Cubic SrCu2 from first principles

This crystal was built from SrPd2 (Fd-3m) by replacing Pd by Cu.

Our DFT code relaxed the cell in r2SCAN, with our DFT code's soft PAW datasets, plane waves to 500 eV, Gaussian smearing of 0.1 eV. A copy was also relaxed with PBEsol (our DFT code).

Computing times, on virtual CPUs of a shared AMD EPYC server
Method | k-points | One run
r2SCAN (our DFT code) | 8×8×8 | 32 s on 1 CPU
PBEsol (our DFT code) | 8×8×8 | 14 s on 1 CPU
MS-PBEl (VASP) | 8×8×8 | not given
revTPSS (VASP) | 8×8×8 | not given
HSE06 (our DFT code) | 7×7×7 | 48 s on 6 CPUs
One run is the wall time to compute the 6-atom cell from scratch, at fixed geometry with those k-points, plus any analysis of its bands, orbitals and charges, which differs between methods.

A machine-learned potential finds that this structure, once disturbed, distorts and gains at least 30 meV per atom. The plasma energy is the unscreened one, from the bands' slopes on the Fermi surface, which was sampled on a fine grid of its own, and not on the k-mesh. It is not the plasmon's energy, which is shifted by transitions between bands. Among metals that have been measured, Drude fits to optical data mostly come within 10% of such values for simple and noble metals. They are up to about 40% lower for transition metals and their compounds, and lower still for strongly correlated ones. The product ρλ of resistivity and mean free path follows from the Fermi surface alone, which was sampled on a fine grid of its own, and not on the k-mesh. It assumes one mean free path λ for all electrons, and gives neither ρ nor λ by itself. The smaller it is, the less resistivity a thin film's or wire's surfaces add. As a guide to real films it is rough: among metals that have been measured, fits to resistivity against thickness match it for some, and are larger for most, at times tenfold.

Property | r2SCAN | PBEsol
Formation energy (eV/atom) | 0.112 | 0.089
Volume per atom (Å³) | 19.29 | 18.51
Drude plasma energy (mean over directions), in eV | 2.78 | 2.59
Resistivity times mean free path, ρλ (mean over directions), in 10⁻¹⁶ Ω m² | 26.5 | 30.2

It has no band gap in r2SCAN. It has none in HSE06 either. With a finer grid through the Fermi surface, r2SCAN gives a Drude plasma energy (mean over directions) of 2.69 eV.

At 0 K, PBEsol finds it unstable, with imaginary vibration at the zone centre (down to 32i cm⁻¹). In r2SCAN it is unstable against its elements.

Cubic, Fd-3m (No. 227, origin choice 1), with a = 7.736 Å
Sr 8a (0, 0, 0)
Cu 16d (0.125, 0.125, 0.625)